Relaxed structures: HfCoNiIn

In HfCoNiIn, a fraction x of the In atoms was replaced by Ga. Every composition used one cell of 12 atoms with 3 of these sites, and the atoms and the lattice relaxed.

HfCoNiIn (I-4m2), spin-polarized, relaxed in r2SCAN (our DFT code):
{"group": "I-4m2", "cell": {"a": 4.424, "c": 6.261}, "sites": [["Co", "2c", 0, 0.5, 0.25], ["Hf", "2a", 0, 0, 0], ["In", "2b", 0, 0, 0.5], ["Ni", "2d", 0, 0.5, 0.75]]}

HfCoNiIn (started in I-4m2), spin-polarized, relaxed in PBEsol (our DFT code):
{"group": "Imm2", "cell": {"a": 4.367, "b": 4.367, "c": 6.18}, "sites": [["Co", "2b", 0, 0.5, 0.7499], ["Hf", "2a", 0, 0, 0], ["In", "2a", 0, 0, 0.5], ["Ni", "2b", 0, 0.5, 0.2501]]}

HfCoNiIn (started in I-4m2), spin-polarized, relaxed in BEEF-vdW (VASP) (doubtful):
{"group": "Imm2", "cell": {"a": 4.452, "b": 4.453, "c": 6.294}, "sites": [["Co", "2b", 0, 0.5, 0.25], ["Hf", "2a", 0, 0, 0], ["In", "2a", 0, 0, 0.5], ["Ni", "2b", 0, 0.5, 0.75]]}

Hf3Co3Ni3In2Ga (Imm2), spin-polarized, relaxed in PBEsol (our DFT code):
{"group": "Imm2", "cell": {"a": 4.324, "b": 12.974, "c": 6.114}, "sites": [["Co", "2b", 0, 0.5, 0.2367], ["Co", "4d", 0, 0.1599, 0.2595], ["Ga", "2a", 0, 0, 0.5003], ["Hf", "2a", 0, 0, 0.9998], ["Hf", "4d", 0, 0.3334, 0.9999], ["In", "4d", 0, 0.3336, 0.4998], ["Ni", "2b", 0, 0.5, 0.7636], ["Ni", "4d", 0, 0.1603, 0.7405]]}

HfCoNiGa (Imm2), relaxed in r2SCAN (our DFT code) (doubtful: a missing or small moment may come from starting with too little spin, or none):
{"group": "Imm2", "cell": {"a": 4.239, "b": 4.239, "c": 6.001}, "sites": [["Co", "2b", 0, 0.5, 0.7499], ["Ga", "2a", 0, 0, 0.5001], ["Hf", "2a", 0, 0, 0], ["Ni", "2b", 0, 0.5, 0.25]]}

HfCoNiGa (Imm2), relaxed in BEEF-vdW (VASP):
{"group": "Imm2", "cell": {"a": 4.286, "b": 4.287, "c": 6.07}, "sites": [["Co", "2b", 0, 0.5, 0.7501], ["Ga", "2a", 0, 0, 0.4999], ["Hf", "2a", 0, 0, 0], ["Ni", "2b", 0, 0.5, 0.2499]]}
